Relaxed structures: TiSn3S7Te

Biaxial strain was applied to TiSn3S7Te in the (0001) plane. Positive strain is tensile. Indices refer to the conventional cell of the ordered crystal (R3m). The atoms and the rest of the lattice relaxed, so that the only stress is the imposed one.

TiSn3S7Te (R3m), -1.5% biaxial strain in the (0001) plane, relaxed in PBE (VASP):
{"group": "R3m", "cell": {"a": 7.569, "c": 17.647}, "sites": [["S", "3a", 0, 0, 0.8756], ["S", "9b", 0.0209, 0.5104, 0.3729], ["S", "9b", 0.1796, 0.3592, 0.2133], ["Sn", "9b", 0.1689, 0.3378, 0.4603], ["Te", "3a", 0, 0, 0.3541], ["Ti", "3a", 0, 0, 0.6307]]}

TiSn3S7Te (R3m), -0.75% biaxial strain in the (0001) plane, relaxed in PBE (VASP):
{"group": "R3m", "cell": {"a": 7.626, "c": 17.567}, "sites": [["S", "3a", 0, 0, 0.8758], ["S", "9b", 0.0229, 0.5114, 0.3731], ["S", "9b", 0.1806, 0.3611, 0.2133], ["Sn", "9b", 0.1692, 0.3384, 0.4602], ["Te", "3a", 0, 0, 0.3541], ["Ti", "3a", 0, 0, 0.6302]]}

TiSn3S7Te (R3m), +0.75% biaxial strain in the (0001) plane, relaxed in PBE (VASP):
{"group": "R3m", "cell": {"a": 7.742, "c": 17.409}, "sites": [["S", "3a", 0, 0, 0.8762], ["S", "9b", 0.0268, 0.5134, 0.3735], ["S", "9b", 0.1825, 0.3649, 0.2133], ["Sn", "9b", 0.1699, 0.3398, 0.46], ["Te", "3a", 0, 0, 0.3543], ["Ti", "3a", 0, 0, 0.6291]]}

TiSn3S7Te (R3m), +1.5% biaxial strain in the (0001) plane, relaxed in PBE (VASP):
{"group": "R3m", "cell": {"a": 7.799, "c": 17.33}, "sites": [["S", "3a", 0, 0, 0.8765], ["S", "9b", 0.0288, 0.5144, 0.3737], ["S", "9b", 0.1834, 0.3667, 0.2133], ["Sn", "9b", 0.1703, 0.3406, 0.4599], ["Te", "3a", 0, 0, 0.3545], ["Ti", "3a", 0, 0, 0.6284]]}

TiSn3S7Te (R3m), +1.5% biaxial strain in the (0001) plane, other dimensions held, relaxed in PBE (VASP):
{"group": "R3m", "cell": {"a": 7.799, "c": 17.486}, "sites": [["S", "3a", 0, 0, 0.8757], ["S", "9b", 0.0295, 0.5147, 0.3738], ["S", "9b", 0.1836, 0.3673, 0.2131], ["Sn", "9b", 0.1702, 0.3405, 0.4599], ["Te", "3a", 0, 0, 0.3553], ["Ti", "3a", 0, 0, 0.6285]]}
